Crystal record: Mn5Ge3 (Im-3m)

Mn5Ge3 was modelled from Mn5Si3 (Im-3m) by replacing Si by Ge.

Our DFT code relaxed the cell in PBEsol, with our DFT code's soft PAW datasets, plane waves to 420 eV, Gaussian smearing of 0.1 eV. A copy was also relaxed with the hybrid HSE06 (our DFT code) and the machine-learned potential MACE-MPA-0.

Computing times, on virtual CPUs of a shared AMD EPYC server
Method | k-points | One run
PBEsol (our DFT code) | 10×10×10 | 45 s on 1 CPU
r2SCAN (VASP) | 10×10×10 | not given
HSE06 (our DFT code) | 8×8×8 | 56 s on 16 CPUs
RPA@PBEsol (VASP) | n/a | not given
MACE-MPA-0 | n/a | under 1 s on 1 CPU
PBEsol+DMFT (w2dynamics) | 14×14×14 | not given
One run is the wall time to compute the 8-atom cell from scratch, at fixed geometry with those k-points, plus any analysis of its bands, orbitals and charges, which differs between methods. The RPA's time for a cell covers about twenty starts of its program, on the primitive cell and several k-meshes, which count as one run. DMFT's k-points and times are for primitive cells, which can have fewer atoms, and one run covers its bands and all the iterations of its loop.

The formation energy's elemental references include antiferromagnetic fcc Mn. HSE06 tends to make a metal's bands too wide and its moments too large, so a GGA is often nearer to measurement. The density of states is a broadened average over interpolated bands, and can be 20% or more from the value at the Fermi level itself. Bulk Mn5Ge3 was computed with parallel spins. At its relaxed geometry under PBEsol, the lower of two antiparallel starts ends within 15 meV per magnetic atom, so the true order is left open.

The crystal is cubic (Im-3m). Its primitive cell in POSCAR format:
Mn5Ge3
1.0
-2.8529 2.8529 2.8529
2.8529 -2.8529 2.8529
2.8529 2.8529 -2.8529
Ge Mn
3 5
Direct
0 0.5 0.5
0.5 0 0.5
0.5 0.5 0
0 0 0
0.5 0.5 0.5
0.5 0 0
0 0 0.5
0 0.5 0

Property | PBEsol | HSE06 | MACE-MPA-0
Formation energy (eV/atom) | −0.072 | n/a | −0.051
Spin moment per atom (μB) | 0.62 | 2.56 | n/a
Volume per atom (Å³) | 11.61 | n/a | 12.37
Bulk modulus (GPa) | 225 | n/a | 102
Density of states at E_F (states/eV per atom) | 0.86 | 0.63 | n/a
Shear modulus (GPa) | 101 | n/a | 54

It has no band gap in PBEsol, and the states at the Fermi level are mainly Mn d. It has none in HSE06 either. LDA in the program VASP disagrees on the density of states at E_F, giving 1.10 states/eV per atom. Dynamical mean-field theory (PBEsol+DMFT in w2dynamics; U = 6 eV and J = 0.76 eV on Mn d) describes the paramagnet at 600 K. Such results depend on U and J. The paramagnet is a metal whose carriers scatter off the localised d electrons of Mn, so no mass enhancement is given. It has unscreened d moments of up to 2.6 μB.

A sample of this composition has been made, with a cell that fits P63/mcm (quoted by Lin et al., 2022).

At 0 K, PBEsol finds no imaginary vibration at the zone centre. The RPA's numerical error is about 5 meV per atom in a crystal with a clear gap and 15 in one without (40 in a magnetic metal), or at times three times that, so it doesn't resolve smaller differences. Its formation energies count from magnetic elements whose own energies can be 0.1 to 0.2 eV per atom off. In RPA@PBEsol (VASP), at the PBEsol geometry and so with some strain energy, this crystal's formation energy from the elements is −0.019 eV/atom.